Monoclinic Cd2Hg2Mg3ZnSe8 from first principles

Cd2Hg2Mg3ZnSe8 was derived from CdHgZn2Se4 (Pmm2; itself made from CdSe by substitution) by replacing 75% of the Zn by Mg in an ordered pattern.

How was it computed?
The DFT code relaxed the cell in PBE, with the DFT code's soft PAW datasets, plane waves to 420 eV, Gaussian smearing of 0.02 eV. That geometry also served for r2SCAN. A copy was also relaxed with the machine-learned potential PET-MAD-S 1.6.

Computing times, on virtual CPUs of a shared Intel Xeon (Granite Rapids) server
Method | k-points | One run
PBE | 4×4×3 | 2.6 min on 2 CPUs
r2SCAN | 4×4×3 | 2.3 min on 2 CPUs
PET-MAD-S 1.6 | n/a | under 1 s on 1 CPU
One run is the wall time to compute the 16-atom cell from scratch, at fixed geometry with those k-points, plus any analysis of its bands, orbitals and charges, which differs between methods.

Spin-orbit coupling is left out of the properties listed below, though the crystal holds Hg.

Where are the atoms?
The crystal is monoclinic (Cm). Its primitive cell in extended XYZ format, in Å:
16
Lattice="-4.308 0.0001 -6.0457 4.308 0.0001 -6.0457 0 -8.6122 0.0001" pbc="T T T"
Mg 0 -2.142 -12.083
Mg 0 -2.148 -6.034
Mg 0 -6.46 -0.009
Zn 0 -6.473 -6.055
Se -2.159 -2.132 -4.594
Se 2.159 -2.132 -4.594
Se 0 -4.377 -7.429
Se 0 -4.299 -1.419
Se -2.091 -6.478 -4.669
Se 2.091 -6.478 -4.669
Se 0 -8.551 -7.461
Se 0 -8.609 -1.442
Cd 2.155 -8.583 -9.062
Cd -2.155 -8.583 -9.062
Hg 2.147 -4.337 -9.074
Hg -2.147 -4.337 -9.074

What does the calculation predict?
Property | Method and value
Band gap (eV) | PBE gives 0.76, r2SCAN gives 1.21
Formation energy (eV/atom) | PBE gives −0.758, PET-MAD-S 1.6 gives −0.905
Volume per atom (Å³) | PBE gives 28.04, PET-MAD-S 1.6 gives 27.25
Bulk modulus (GPa) | PET-MAD-S 1.6 gives 49

In PBE the gap is direct in this ordered cell; the valence edge is mainly Se p.

What is known of its stability?
At 0 K, PET-MAD-S 1.6 finds no imaginary vibration at the zone centre.